Magnetic moments of CuCoFeF6 (P321)

The starting structure is that of LiMnGaF6 (P321), with Mn replaced by Fe, Li replaced by Cu, and Ga replaced by Co.

Method
VASP relaxed the atoms and the lattice in PBE+U, with PBE PAW potentials (F, Fe_pv, Co, Cu), a 520 eV cutoff, Gaussian smearing of 0.05 eV, U = 5.3 eV on Fe d, U = 3.32 eV on Co d and 3×3×5 k-points along the computed cell's own vectors. r2SCAN was run once at that geometry, with no U, from the same starting spins. The spins are collinear and spin–orbit coupling is left out, so no moment has an orbital part. An atom's moment is the part within a sphere round it, so the atoms' moments needn't add up to the cell's. In a test, such moments on V to Ni lay typically 0.2 to 0.4 μB from measured ordered moments. In a test, a search of spin orders like the one below ended with antiparallel spins for three in four known antiferromagnets, and with parallel ones for seven in eight ferromagnets.

Computing times, on virtual CPUs of a shared server
Method | k-points | Work | Runs | Total CPU time
PBE+U (VASP) | 3×3×5 | 1 cell of 27 atoms, relaxed | 16 | 42 h
r2SCAN (VASP) | 3×3×5 | 1 cell of 27 atoms, fixed geometry | 1 | 16 h
A total includes any relaxation, mostly from another method's geometry, and further runs for band edges, spin states, other properties or references, whose cells and meshes can differ.

The PBE+U formation energy is against the pure elements, each relaxed by the same method but with no U on Fe or Co. It includes the fitted corrections of Wang et al. (2021) that the Materials Project uses: −0.462 eV for each F, −2.256 eV for each Fe and −1.638 eV for each Co. In a test on known compounds, such values lay typically 0.05 eV per atom from measured enthalpies, and over 0.18 in one case of ten. It doesn't show whether the crystal is stable against other compounds.

Structure
The crystal is trigonal, P321 (No. 150), with a = 9.059 Å, c = 4.616 Å. These and the sites are of the conventional cell, and the computed one has 27 atoms.

Element | Site | Position | Spin moment in PBE+U (μB) | Spin moment in r2SCAN (μB)
F | 6g | 0.2204, 0.1131, 0.2393 | −0.02 | 0.02
F | 6g | 0.5236, 0.1108, 0.2715 | −0.07 | −0.04
F | 6g | 0.2511, 0.4528, 0.2571 | 0.00 | 0.02
Fe | 3e | 0, 0.6390, 0 | 3.76 | 3.84
Co | 1a | 0, 0, 0 | 2.75 | 2.74
Co | 2d | 1/3, 2/3, 0.4996 | −2.80 | −2.75
Cu | 3f | 0, 0.3073, 1/2 | −0.69 | −0.61

Results
Property | Method and value
Net spin moment of the 27-atom cell | PBE+U gives 6.00 μB, r2SCAN gives 7.25 μB
Formation energy | PBE+U gives −2.239 eV/atom
Volume | PBE+U gives 12.15 Å³ per atom

In PBE+U the state given has antiparallel spins that don't cancel, and a gap at the computed k-points. Its spins started with sizes of 5 μB on Fe, 0.6 μB on Co and 1 μB on Cu. The crystal was first relaxed from a start with parallel spins, and two other patterns of signs were then tried at that geometry. The lower lay 57 meV per atom of Co, Cu or Fe below the first state, so it was relaxed in its turn and is the one given. The first had parallel spins, with a net moment of 24.00 μB for this cell. An order that wasn't tried may lie lower. The relaxation kept the symmetry of the atoms and their starting spins. Any distortions of under 0.02 Å were then averaged out. r2SCAN reached another spin state than PBE+U did.